Pd3CuZn2 (P4/mmm)

This crystal was modelled from Pd3CuIn2 (P4/mmm) by replacing In by Zn.

We optimised the atoms and lattice with plane-wave r2SCAN in our DFT code, keeping the symmetry. For comparison we relaxed it with the hybrid HSE06 (our DFT code).

Computing times, on virtual CPUs of a shared AMD EPYC server
Method | k-points | One run
r2SCAN (our DFT code) | 12×12×4 | 45 s on 1 CPU
LAK (VASP) | 12×12×4 | not given
r2SCAN-L (VASP) | 12×12×4 | not given
HSE06 (our DFT code) | 10×10×3 | 37 s on 4 CPUs
HSE12s (our DFT code) | 10×10×3 | 36 s on 4 CPUs
One run is the wall time to compute the 6-atom cell from scratch, at fixed geometry with those k-points, plus any analysis of its bands, orbitals and charges, which differs between methods.

The plasma energy is the unscreened one, from the bands' slopes on the Fermi surface, which was sampled on a fine grid of its own, and not on the k-mesh. It is not the plasmon's energy, which is shifted by transitions between bands. Among metals that have been measured, Drude fits to optical data mostly come within 10% of such values for simple and noble metals. They are up to about 40% lower for transition metals and their compounds, and lower still for strongly correlated ones. The mean over directions is a root mean square. The product ρλ of resistivity and mean free path follows from the Fermi surface alone, which was sampled on a fine grid of its own, and not on the k-mesh. It assumes one mean free path λ for all electrons, and gives neither ρ nor λ by itself. The smaller it is, the less resistivity a thin film's or wire's surfaces add. As a guide to real films it is rough: among metals that have been measured, fits to resistivity against thickness match it for some, and are larger for most, at times tenfold. The mean over directions is a harmonic one, and can be far from the value in any one direction: here the values in the basal plane and along c differ by a factor of up to 1.5. HSE06 tends to make a metal's bands too wide and its moments too large, so a GGA is often nearer to measurement.

Property | r2SCAN | HSE06
Formation energy (eV/atom) | −0.472 | −0.598
Volume per atom (Å³) | 13.64 | 13.90
Drude plasma energy (mean over directions), in eV | 6.12 | n/a
Resistivity times mean free path, ρλ (mean over directions), in 10⁻¹⁶ Ω m² | 11.6 | n/a

It has no band gap in r2SCAN, and the states at the Fermi level are mainly Pd d and Pd s. It has none in HSE06 or HSE12s either.

At 0 K, PBEsol in our DFT code finds it unstable against strain.

The crystal is tetragonal (P4/mmm). Its primitive cell in POSCAR format:
Pd3CuZn2
1.0
3.0393 0 0
0 3.0393 0
0 0 8.8631
Cu Pd Zn
1 3 2
Direct
0.5 0.5 0.5
0 0 0
0 0 0.3346
0 0 0.6654
0.5 0.5 0.1721
0.5 0.5 0.8279